Relaxed structures: InAlSb2

The amount of Sn in strained InAlSb2 was varied, by putting it in place of one Al atom in cells of 28 and 16 atoms. In each cell the atoms and the lattice normal to the strained plane relaxed.

Sn substituting for Al in InAlSb2 (R3m), under +0.75% of biaxial strain in the (0001) plane ({111} on the underlying cubic axes), 14.3% Sn, relaxed in PBEsol (VASP):
{"group": "R3", "cell": {"a": 11.953, "c": 22.058}, "sites": [["Al", "9b", 0.0434, 0.2331, 0.239], ["Al", "9b", 0.1426, 0.7094, 0.5709], ["In", "3a", 0, 0, 0.0709], ["In", "9b", 0.049, 0.2403, 0.7385], ["In", "9b", 0.1405, 0.7156, 0.0704], ["Sb", "3a", 0, 0, 0.4445], ["Sb", "3a", 0, 0, 0.9426], ["Sb", "9b", 0.0477, 0.237, 0.1181], ["Sb", "9b", 0.0525, 0.2558, 0.6106], ["Sb", "9b", 0.1404, 0.711, 0.9423], ["Sb", "9b", 0.1439, 0.715, 0.4498], ["Sn", "3a", 0, 0, 0.5736]]}

Sn substituting for Al in InAlSb2 (R3m), under +0.75% of biaxial strain in the (0001) plane ({111} on the underlying cubic axes), 25% Sn, relaxed in PBEsol (VASP):
{"group": "R3m", "cell": {"a": 9.035, "c": 22.152}, "sites": [["Al", "9b", 0.1677, 0.3354, 0.3357], ["In", "3a", 0, 0, 0.5023], ["In", "9b", 0.1683, 0.3367, 0.8331], ["Sb", "3a", 0, 0, 0.1193], ["Sb", "3a", 0, 0, 0.6306], ["Sb", "9b", 0.0007, 0.5004, 0.1228], ["Sb", "9b", 0.1793, 0.3586, 0.9606], ["Sn", "3a", 0, 0, 0.9912]]}
